HfZrSn2Se8 (C2)

This crystal was modelled from ZrSnS4 (I-4; itself made from SnS2 by substitution) by replacing S by Se, then replacing 50% of the Zr by Hf in an ordered pattern.

Method
We optimised the atoms and lattice with plane-wave PBEsol in GPAW, keeping the symmetry. We then ran the hybrid HSE06 (VASP) on the result. For comparison we relaxed it with the machine-learned potential PET-OMat-S+D3(BJ).

Computing times, on virtual CPUs of a shared server
Method | k-points | One run
PBEsol (GPAW) | 4×4×4 | 2.9 min on 4 CPUs
r2SCAN+rVV10 (VASP) | 4×4×4 | not given
HSE06 (VASP) | 3×3×2 | not given
PET-OMat-S+D3(BJ) | n/a | under 1 s on 1 CPU
One run is the wall time to compute the 12-atom cell from scratch, at fixed geometry with those k-points, plus any analysis of its bands, orbitals and charges, which differs between methods.

The HSE06 k-mesh misses a band edge, which was reached by a step of 0.30 eV along the PBEsol bands.

Structure
The crystal is monoclinic (C2). Its primitive cell in extended XYZ format, in Å:
12
Lattice="-2.883 2.8826 5.4403 2.883 -2.8826 5.4403 5.7674 5.7665 0" pbc="T T T"
Se 1.3 1.46 6.863
Se 4.179 4.362 1.406
Se 1.463 4.46 4.034
Se 1.476 -1.287 4.018
Se 1.584 1.424 1.422
Se 4.472 4.288 6.846
Se 4.305 7.072 4.034
Se 4.291 1.288 4.018
Hf 0 2.883 2.727
Zr 2.884 5.766 8.155
Sn 2.883 -2.87 5.44
Sn 2.884 2.87 5.44

Stability
At 0 K, PET-OMat-S+D3(BJ) finds no imaginary vibration in a supercell of 48 atoms.

Properties
Band gap (eV): PBEsol gives 0.84, HSE06 gives 1.67
Formation energy (eV/atom): PBEsol gives −0.573, PET-OMat-S+D3(BJ) gives −0.598
Volume per atom (Å³): PBEsol gives 30.15, PET-OMat-S+D3(BJ) gives 29.80
Bulk modulus (GPa): PET-OMat-S+D3(BJ) gives 20

In PBEsol the gap is direct in this ordered cell; the valence edge is mainly Se p; the conduction edge is mainly Se p, Sn s and Zr d.